Relaxed structures: GaB2N2P

Hydrostatic pressure was applied to GaB2N2P. The atoms and the lattice relaxed at each pressure.

GaB2N2P (Cm), unstable to distortion according to a learned potential, relaxed in rev-vdW-DF2 (VASP):
{"group": "Cm", "cell": {"a": 14.687, "b": 2.948, "c": 8.415, "beta": 121.71}, "sites": [["B", "2a", 0.0656, 0, 0.6314], ["B", "2a", 0.1907, 0.5, 0.9179], ["B", "2a", 0.3367, 0, 0.6577], ["B", "2a", 0.4592, 0.5, 0.944], ["Ga", "2a", 0.1975, 0.5, 0.3184], ["Ga", "2a", 0.4328, 0, 0.2908], ["N", "2a", 0.1074, 0.5, 0.7278], ["N", "2a", 0.2537, 0, 0.4719], ["N", "2a", 0.3786, 0.5, 0.7533], ["N", "2a", 0.4838, 0.5, 0.4443], ["P", "2a", 0.0138, 0.5, 0.1004], ["P", "2a", 0.247, 0, 0.0754]]}

GaB2N2P (Cm), at 5 GPa, relaxed in rev-vdW-DF2 (VASP):
{"group": "Cm", "cell": {"a": 13.994, "b": 2.922, "c": 7.649, "beta": 115.94}, "sites": [["B", "2a", 0.0659, 0, 0.6319], ["B", "2a", 0.1981, 0.5, 0.9092], ["B", "2a", 0.3308, 0, 0.664], ["B", "2a", 0.463, 0.5, 0.9381], ["Ga", "2a", 0.1955, 0.5, 0.322], ["Ga", "2a", 0.431, 0, 0.2938], ["N", "2a", 0.11, 0.5, 0.7241], ["N", "2a", 0.2446, 0, 0.4819], ["N", "2a", 0.374, 0.5, 0.756], ["N", "2a", 0.4772, 0.5, 0.4527], ["P", "2a", 0.022, 0.5, 0.0921], ["P", "2a", 0.2545, 0, 0.0676]]}

GaB2N2P (Cm), at 10 GPa, relaxed in rev-vdW-DF2 (VASP):
{"group": "Cm", "cell": {"a": 13.539, "b": 2.901, "c": 7.344, "beta": 113.37}, "sites": [["B", "2a", 0.0664, 0, 0.6299], ["B", "2a", 0.2006, 0.5, 0.9035], ["B", "2a", 0.3296, 0, 0.6685], ["B", "2a", 0.4649, 0.5, 0.9368], ["Ga", "2a", 0.1949, 0.5, 0.3251], ["Ga", "2a", 0.4288, 0, 0.2946], ["N", "2a", 0.1113, 0.5, 0.7199], ["N", "2a", 0.242, 0, 0.4879], ["N", "2a", 0.3731, 0.5, 0.759], ["N", "2a", 0.4743, 0.5, 0.4558], ["P", "2a", 0.0253, 0.5, 0.0885], ["P", "2a", 0.2555, 0, 0.0637]]}

GaB2N2P (Cm), at 15 GPa, relaxed in rev-vdW-DF2 (VASP):
{"group": "Cm", "cell": {"a": 13.18, "b": 2.883, "c": 7.158, "beta": 111.63}, "sites": [["B", "2a", 0.0672, 0, 0.6284], ["B", "2a", 0.2027, 0.5, 0.8993], ["B", "2a", 0.3291, 0, 0.6713], ["B", "2a", 0.4659, 0.5, 0.9364], ["Ga", "2a", 0.1944, 0.5, 0.3272], ["Ga", "2a", 0.427, 0, 0.2953], ["N", "2a", 0.1122, 0.5, 0.7168], ["N", "2a", 0.2407, 0, 0.4916], ["N", "2a", 0.3722, 0.5, 0.7611], ["N", "2a", 0.4725, 0.5, 0.4581], ["P", "2a", 0.0273, 0.5, 0.0864], ["P", "2a", 0.2554, 0, 0.0614]]}
